Relaxed structures: Ti2MoNiSi4

Shear strain was applied to Ti2MoNiSi4 between [010] and [001]. The strain is the decrease of the right angle between them, in hundredths of a radian. Indices refer to the conventional cell of the ordered crystal (Pm). Only the atoms relaxed in the strained cells.

Ti2MoNiSi4 (Pm), +2.25% shear strain between [010] and [001], relaxed in PBEsol (VASP):
8
Lattice="-0.0082 -0.7284 4.7163 3.5512 0.04 0 0.0747 6.6383 -0.0003" pbc="T T T"
Si 0.041 3.043 0.603
Ti 1.795 1.273 0.959
Mo 1.828 4.531 1.546
Si 0.071 6.268 1.669
Si 1.774 -0.18 3.271
Ni 3.553 1.26 3.347
Si 1.798 2.82 3.455
Ti 0.06 4.746 4.013

Ti2MoNiSi4 (Pm), +4.5% shear strain between [010] and [001], relaxed in PBEsol (VASP):
8
Lattice="-0.0164 -0.7284 4.7163 3.5512 0.0799 0 0.1494 6.6383 -0.0003" pbc="T T T"
Si 0.082 3.048 0.594
Ti 1.815 1.294 0.959
Mo 1.88 4.549 1.549
Si 0.142 6.267 1.672
Si 1.772 -0.161 3.27
Ni 3.553 1.295 3.348
Si 1.819 2.839 3.454
Ti 0.122 4.75 4.019

Ti2MoNiSi4 (Pm), +6.75% shear strain between [010] and [001], relaxed in PBEsol (VASP):
8
Lattice="-0.0246 -0.7284 4.7163 3.5512 0.1199 0 0.224 6.6383 -0.0003" pbc="T T T"
Si 0.125 3.056 0.581
Ti 1.834 1.316 0.958
Mo 1.933 4.566 1.552
Si 0.213 6.265 1.676
Si 1.769 -0.142 3.271
Ni 3.552 1.325 3.349
Si 1.841 2.856 3.449
Ti 0.185 4.758 4.028
